In6CS (P-6m2)

The starting structure is that of Li3P (P6_3/mmc), with Li replaced by In and P replaced by equal parts of C and S in one ordered arrangement.

The geometry is from PBE (GPAW, 550 eV cutoff) under symmetry constraints. Values from the machine-learned potential MACE-MPA-0 follow a separate relaxation.

Computing times, on virtual CPUs of a shared server
Method | k-points | One run
PBE (GPAW) | 10×10×4 | 2.7 min on 4 CPUs
SCAN (GPAW) | 10×10×4 | 3.7 min on 8 CPUs
MACE-MPA-0 | n/a | under 1 s on 1 CPU
One run is the wall time to compute the 8-atom cell from scratch, at fixed geometry with those k-points, plus any analysis of its bands, orbitals and charges, which differs between methods.

A machine-learned potential finds that this structure, once disturbed, distorts and gains at least 172 meV per atom. The density of states is a broadened average over interpolated bands, and can be 20% or more from the value at the Fermi level itself. The formation energy's elemental references include diamond-cubic C and the S8 molecule.

data_In6CS
_symmetry_space_group_name_H-M 'P-6m2'
_symmetry_Int_Tables_number 187
_cell_length_a 4.727
_cell_length_b 4.727
_cell_length_c 11.647
_cell_angle_alpha 90
_cell_angle_beta 90
_cell_angle_gamma 120
loop_
_atom_site_label
_atom_site_fract_x
_atom_site_fract_y
_atom_site_fract_z
C1 0.6667 0.3333 0
S1 0 0 0.5
In1 0.3333 0.6667 0
In2 0.3333 0.6667 0.5
In3 0.6667 0.3333 0.1907
In4 0 0 0.2702

At 0 K, MACE-MPA-0 finds it unstable, with imaginary vibration at the zone centre (down to 159i cm⁻¹). In PBE it is unstable against its elements.

Formation energy (eV/atom): PBE gives 0.450, MACE-MPA-0 gives 0.428
Volume per atom (Å³): PBE gives 28.17, MACE-MPA-0 gives 27.45
Density of states at E_F (states/eV per atom): PBE gives 0.57

It has no band gap in PBE, and the states at the Fermi level are mainly In p and In s.